Relaxed structures: Nb3MoN4

One point defect at a time was put into Nb3MoN4: Nb vacancy (site 3 of 3); Mo vacancy. The perfect cell has 32 atoms. Its lattice was held, and the atoms relaxed.

Nb3MoN4 (Pmm2), relaxed in PBEsol (VASP):
{"group": "Pmm2", "cell": {"a": 2.919, "b": 5.677, "c": 5.044}, "sites": [["Mo", "1c", 0.5, 0, 0.8336], ["N", "2g", 0, 0.2467, 0.668], ["N", "2h", 0.5, 0.2471, 0.1653], ["Nb", "1a", 0, 0, 0.3335], ["Nb", "1b", 0, 0.5, 0.3326], ["Nb", "1d", 0.5, 0.5, 0.8338]]}

A neutral Nb vacancy (site 3 of 3) in Nb3MoN4 (Pmm2), 32-atom cell, relaxed in PBEsol (VASP):
{"group": "Fmm2", "cell": {"a": 11.353, "b": 11.675, "c": 10.089}, "sites": [["Mo", "8b", 0.25, 0.25, 0.2113], ["Mo", "8d", 0.244, 0, 0.2081], ["N", "8d", 0.1258, 0, 0.5406], ["N", "8d", 0.1324, 0, 0.0377], ["N", "16e", 0.1253, 0.2488, 0.044], ["N", "16e", 0.1272, 0.1237, 0.7908], ["N", "16e", 0.1335, 0.1287, 0.2917], ["Nb", "4a", 0, 0, 0.7072], ["Nb", "8c", 0, 0.1225, 0.9621], ["Nb", "8c", 0, 0.126, 0.4561], ["Nb", "8c", 0, 0.2479, 0.2093], ["Nb", "16e", 0.2499, 0.1245, 0.4571]]}

A neutral Mo vacancy in Nb3MoN4 (Pmm2), 32-atom cell, relaxed in PBEsol (VASP):
{"group": "Fmm2", "cell": {"a": 11.353, "b": 11.675, "c": 10.089}, "sites": [["Mo", "4a", 0, 0, 0.9589], ["Mo", "8c", 0, 0.2466, 0.9598], ["N", "8d", 0.1234, 0, 0.7919], ["N", "8d", 0.1291, 0, 0.2833], ["N", "16e", 0.1219, 0.2497, 0.2936], ["N", "16e", 0.1229, 0.122, 0.0416], ["N", "16e", 0.1269, 0.1329, 0.5432], ["Nb", "8b", 0.25, 0.25, 0.46], ["Nb", "8c", 0, 0.123, 0.2127], ["Nb", "8c", 0, 0.1258, 0.7029], ["Nb", "8d", 0.2391, 0, 0.4576], ["Nb", "16e", 0.2496, 0.1246, 0.7081]]}
